Crystal record: CsCdBiBr6 (P-31c)

CsCdBiBr6 was derived from CsCaBiBr6 (P312) by rearranging the Ca and Bi atoms into a pattern of space group P-31c, then replacing Ca by Cd.

Method
We optimised the atoms and lattice with plane-wave HSE06 in VASP, keeping the symmetry. For comparison we relaxed it with r2SCAN (VASP).

Computing times, on virtual CPUs of a shared Intel Xeon server
Method | k-points | One run
HSE06 (VASP) | 2×2×1 | 8.3 min on 2 CPUs
r2SCAN (VASP) | 4×4×2 | 3.9 min on 12 CPUs
LAK (VASP) | 4×4×2 | 29 min on 4 CPUs
TM (VASP) | 4×4×2 | 12 min on 4 CPUs
DD-RSH-CAM (VASP) | 2×2×1 | 3.5 min on 6 CPUs
One run is the wall time to compute the 18-atom cell from scratch, at fixed geometry with those k-points, plus any analysis of its bands, orbitals and charges, which differs between methods. One run of DD-RSH-CAM (VASP) leaves out the run for its permittivity. Semilocal runs correct the energies, forces and stresses of HSE06 (VASP) for a coarse k-mesh, and a single run's time leaves them out.

Spin-orbit coupling is left out of the properties listed below, though the crystal holds Bi. The formation energy's elemental references include the Br2 molecule. The HSE06 k-mesh is coarse, which can put its gap about 0.05 eV off.

Structure
The crystal is trigonal (P-31c). Its primitive cell in extended XYZ format, in Å:
18
Lattice="7.3704 0 0 -3.6852 6.383 0 0 0 16.2291" pbc="T T T"
Cd 0 4.255 4.057
Cd 3.685 2.128 12.172
Bi 0 4.255 12.172
Bi 3.685 2.128 4.057
Br -0.923 6.336 5.691
Br 2.763 0.047 13.806
Br -1.34 2.416 5.691
Br 5.948 2.369 13.806
Br 2.263 4.014 5.691
Br 2.345 3.967 13.806
Br -2.263 4.014 2.423
Br 5.026 3.967 10.538
Br 0.923 6.336 2.423
Br 4.608 0.047 10.538
Br 1.34 2.416 2.423
Br 1.422 2.369 10.538
Cs 0 0 0
Cs 0 0 8.115

Stability
At 0 K, the machine-learned potential PET-MAD-S 1.6 finds a vibration that is very soft or unstable.

Properties
Property | Method and value
Band gap (eV) | HSE06 gives 4.44, r2SCAN gives 3.98
Formation energy (eV/atom) | HSE06 gives −1.205, r2SCAN gives −1.319
Volume per atom (Å³) | HSE06 gives 42.42, r2SCAN gives 41.93

In HSE06 the gap is indirect; the valence edge is mainly Br p; the conduction edge is mainly Bi p and Br p. The hybrid DD-RSH-CAM in the program VASP disagrees on the band gap, giving 5.62 eV.